Relaxed structures: TiAl2

Biaxial strain was applied to TiAl2 in the (100) plane. Positive strain is tensile. The atoms and the rest of the lattice relaxed, so that the only stress is the imposed one.

TiAl2 (Cmmm), relaxed in N12 (VASP):
{"group": "Cmmm", "cell": {"a": 3.897, "b": 12.004, "c": 3.949}, "sites": [["Al", "2a", 0, 0, 0], ["Al", "2c", 0, 0.5, 0.5], ["Al", "4j", 0, 0.1697, 0.5], ["Ti", "4i", 0, 0.3438, 0]]}

TiAl2 (Cmmm), relaxed in vdW-DF2 (SIESTA):
{"group": "Cmmm", "cell": {"a": 3.989, "b": 12.315, "c": 4.07}, "sites": [["Al", "2a", 0, 0, 0], ["Al", "2c", 0, 0.5, 0.5], ["Al", "4j", 0, 0.1729, 0.5], ["Ti", "4i", 0, 0.3438, 0]]}

TiAl2 (Cmmm), +0.75% biaxial strain in the (100) plane, relaxed in r2SCAN (our DFT code):
{"group": "Cmmm", "cell": {"a": 3.895, "b": 12.166, "c": 4.02}, "sites": [["Al", "2a", 0, 0, 0], ["Al", "2c", 0, 0.5, 0.5], ["Al", "4j", 0, 0.1726, 0.5], ["Ti", "4i", 0, 0.3435, 0]]}

TiAl2 (Cmmm), +0.75% biaxial strain in the (100) plane, relaxed in PBEsol (our DFT code):
{"group": "Cmmm", "cell": {"a": 3.883, "b": 12.147, "c": 4.0}, "sites": [["Al", "2a", 0, 0, 0], ["Al", "2c", 0, 0.5, 0.5], ["Al", "4j", 0, 0.1729, 0.5], ["Ti", "4i", 0, 0.3437, 0]]}

TiAl2 (Cmmm), +0.75% biaxial strain in the (100) plane, relaxed in N12 (VASP):
{"group": "Cmmm", "cell": {"a": 3.885, "b": 12.094, "c": 3.978}, "sites": [["Al", "2a", 0, 0, 0], ["Al", "2c", 0, 0.5, 0.5], ["Al", "4j", 0, 0.1697, 0.5], ["Ti", "4i", 0, 0.3439, 0]]}

TiAl2 (Cmmm), +0.75% biaxial strain in the (100) plane, relaxed in HSE06 (our DFT code):
{"group": "Cmmm", "cell": {"a": 3.888, "b": 12.131, "c": 4.031}, "sites": [["Al", "2a", 0, 0, 0], ["Al", "2c", 0, 0.5, 0.5], ["Al", "4j", 0, 0.1732, 0.5], ["Ti", "4i", 0, 0.3432, 0]]}

TiAl2 (Cmmm), +0.75% biaxial strain in the (100) plane, relaxed in vdW-DF2 (SIESTA):
{"group": "Cmmm", "cell": {"a": 3.971, "b": 12.407, "c": 4.101}, "sites": [["Al", "2a", 0, 0, 0], ["Al", "2c", 0, 0.5, 0.5], ["Al", "4j", 0, 0.173, 0.5], ["Ti", "4i", 0, 0.3438, 0]]}

TiAl2 (Cmmm), +1.5% biaxial strain in the (100) plane, relaxed in r2SCAN (our DFT code):
{"group": "Cmmm", "cell": {"a": 3.876, "b": 12.257, "c": 4.05}, "sites": [["Al", "2a", 0, 0, 0], ["Al", "2c", 0, 0.5, 0.5], ["Al", "4j", 0, 0.1726, 0.5], ["Ti", "4i", 0, 0.3435, 0]]}

TiAl2 (Cmmm), +1.5% biaxial strain in the (100) plane, relaxed in PBEsol (our DFT code):
{"group": "Cmmm", "cell": {"a": 3.863, "b": 12.237, "c": 4.03}, "sites": [["Al", "2a", 0, 0, 0], ["Al", "2c", 0, 0.5, 0.5], ["Al", "4j", 0, 0.1729, 0.5], ["Ti", "4i", 0, 0.3437, 0]]}

TiAl2 (Cmmm), +1.5% biaxial strain in the (100) plane, relaxed in N12 (VASP):
{"group": "Cmmm", "cell": {"a": 3.873, "b": 12.184, "c": 4.008}, "sites": [["Al", "2a", 0, 0, 0], ["Al", "2c", 0, 0.5, 0.5], ["Al", "4j", 0, 0.1698, 0.5], ["Ti", "4i", 0, 0.344, 0]]}

TiAl2 (Cmmm), +1.5% biaxial strain in the (100) plane, relaxed in HSE06 (our DFT code):
{"group": "Cmmm", "cell": {"a": 3.871, "b": 12.222, "c": 4.061}, "sites": [["Al", "2a", 0, 0, 0], ["Al", "2c", 0, 0.5, 0.5], ["Al", "4j", 0, 0.1733, 0.5], ["Ti", "4i", 0, 0.3431, 0]]}

TiAl2 (Cmmm), +1.5% biaxial strain in the (100) plane, relaxed in vdW-DF2 (SIESTA):
{"group": "Cmmm", "cell": {"a": 3.953, "b": 12.499, "c": 4.131}, "sites": [["Al", "2a", 0, 0, 0], ["Al", "2c", 0, 0.5, 0.5], ["Al", "4j", 0, 0.1731, 0.5], ["Ti", "4i", 0, 0.3437, 0]]}

TiAl2 (Cmmm), +2.25% biaxial strain in the (100) plane, relaxed in r2SCAN (our DFT code):
{"group": "Cmmm", "cell": {"a": 3.857, "b": 12.348, "c": 4.08}, "sites": [["Al", "2a", 0, 0, 0], ["Al", "2c", 0, 0.5, 0.5], ["Al", "4j", 0, 0.1727, 0.5], ["Ti", "4i", 0, 0.3434, 0]]}

TiAl2 (Cmmm), +2.25% biaxial strain in the (100) plane, relaxed in PBEsol (our DFT code):
{"group": "Cmmm", "cell": {"a": 3.843, "b": 12.328, "c": 4.059}, "sites": [["Al", "2a", 0, 0, 0], ["Al", "2c", 0, 0.5, 0.5], ["Al", "4j", 0, 0.173, 0.5], ["Ti", "4i", 0, 0.3435, 0]]}

TiAl2 (Cmmm), +2.25% biaxial strain in the (100) plane, relaxed in N12 (VASP):
{"group": "Cmmm", "cell": {"a": 3.861, "b": 12.274, "c": 4.037}, "sites": [["Al", "2a", 0, 0, 0], ["Al", "2c", 0, 0.5, 0.5], ["Al", "4j", 0, 0.1701, 0.5], ["Ti", "4i", 0, 0.344, 0]]}

TiAl2 (Cmmm), +2.25% biaxial strain in the (100) plane, relaxed in HSE06 (our DFT code):
{"group": "Cmmm", "cell": {"a": 3.853, "b": 12.312, "c": 4.091}, "sites": [["Al", "2a", 0, 0, 0], ["Al", "2c", 0, 0.5, 0.5], ["Al", "4j", 0, 0.1733, 0.5], ["Ti", "4i", 0, 0.343, 0]]}

TiAl2 (Cmmm), +2.25% biaxial strain in the (100) plane, relaxed in vdW-DF2 (SIESTA):
{"group": "Cmmm", "cell": {"a": 3.934, "b": 12.592, "c": 4.162}, "sites": [["Al", "2a", 0, 0, 0], ["Al", "2c", 0, 0.5, 0.5], ["Al", "4j", 0, 0.1732, 0.5], ["Ti", "4i", 0, 0.3436, 0]]}

TiAl2 (Cmmm), +2.25% biaxial strain in the (100) plane, other dimensions held, relaxed in r2SCAN (our DFT code):
{"group": "Cmmm", "cell": {"a": 3.914, "b": 12.348, "c": 4.08}, "sites": [["Al", "2a", 0, 0, 0], ["Al", "2c", 0, 0.5, 0.5], ["Al", "4j", 0, 0.173, 0.5], ["Ti", "4i", 0, 0.3437, 0]]}

TiAl2 (Cmmm), +2.25% biaxial strain in the (100) plane, other dimensions held, relaxed in PBEsol (our DFT code):
{"group": "Cmmm", "cell": {"a": 3.902, "b": 12.328, "c": 4.059}, "sites": [["Al", "2a", 0, 0, 0], ["Al", "2c", 0, 0.5, 0.5], ["Al", "4j", 0, 0.1733, 0.5], ["Ti", "4i", 0, 0.3439, 0]]}

TiAl2 (Cmmm), +2.25% biaxial strain in the (100) plane, other dimensions held, relaxed in N12 (VASP):
{"group": "Cmmm", "cell": {"a": 3.897, "b": 12.274, "c": 4.037}, "sites": [["Al", "2a", 0, 0, 0], ["Al", "2c", 0, 0.5, 0.5], ["Al", "4j", 0, 0.1703, 0.5], ["Ti", "4i", 0, 0.3441, 0]]}

TiAl2 (Cmmm), +2.25% biaxial strain in the (100) plane, other dimensions held, relaxed in HSE06 (our DFT code):
{"group": "Cmmm", "cell": {"a": 3.906, "b": 12.312, "c": 4.091}, "sites": [["Al", "2a", 0, 0, 0], ["Al", "2c", 0, 0.5, 0.5], ["Al", "4j", 0, 0.1736, 0.5], ["Ti", "4i", 0, 0.3433, 0]]}

TiAl2 (Cmmm), +2.25% biaxial strain in the (100) plane, other dimensions held, relaxed in vdW-DF2 (SIESTA):
{"group": "Cmmm", "cell": {"a": 3.989, "b": 12.592, "c": 4.162}, "sites": [["Al", "2a", 0, 0, 0], ["Al", "2c", 0, 0.5, 0.5], ["Al", "4j", 0, 0.1735, 0.5], ["Ti", "4i", 0, 0.3439, 0]]}
